Relaxed structures: Sn2Ge2SSe3

Sheets with different numbers of (001) layers were taken from layered Sn2Ge2SSe3, stacked as in the bulk. Indices refer to the conventional cell of the ordered crystal (Pm). Each sheet stands free in vacuum, and its atoms and in-plane lattice relaxed.

Sn2Ge2SSe3 (Pm), relaxed in rev-vdW-DF2 (VASP):
{"group": "Pm", "cell": {"a": 4.412, "b": 3.986, "c": 11.255, "beta": 90.36}, "sites": [["Ge", "1a", 0.6061, 0, 0.3659], ["Ge", "1a", 0.885, 0, 0.8787], ["S", "1a", 0.524, 0, 0.1545], ["Se", "1a", 0.9674, 0, 0.6548], ["Se", "1b", 0.5008, 0.5, 0.8631], ["Se", "1b", 0.994, 0.5, 0.3597], ["Sn", "1b", 0.1264, 0.5, 0.1125], ["Sn", "1b", 0.3962, 0.5, 0.6109]]}

A sheet of Sn2Ge2SSe3 (Pm), 1 layer, relaxed in rev-vdW-DF2 (VASP):
8
Lattice="4.0057 0 0 0 4.3915 0 0 0 21.4968" pbc="T T F"
Ge 0 2.593 6.567
Se 2.003 4.334 6.575
S 0 2.248 8.959
Sn 2.003 0.463 9.276
Ge 0 3.913 11.962
Se 2.003 2.21 12.187
Se 0 4.332 14.508
Sn 2.003 1.864 14.908

A sheet of Sn2Ge2SSe3 (Pm), 2 layers, relaxed in rev-vdW-DF2 (VASP):
16
Lattice="3.9936 0 0 0 4.4059 0 0 0 32.7507" pbc="T T F"
Ge 0 2.614 6.574
Se 1.997 4.357 6.581
S 0 2.268 8.967
Sn 1.997 0.482 9.285
Ge 0 3.908 11.968
Se 1.997 2.211 12.188
Se 0 4.325 14.532
Sn 1.997 1.825 14.938
Ge 0 2.692 17.733
Se 1.997 0.005 17.848
S 0 2.311 20.151
Sn 1.997 0.554 20.551
Ge 0 4.008 23.227
Se 1.997 2.296 23.436
Se 0 0.018 25.773
Sn 1.997 1.947 26.162
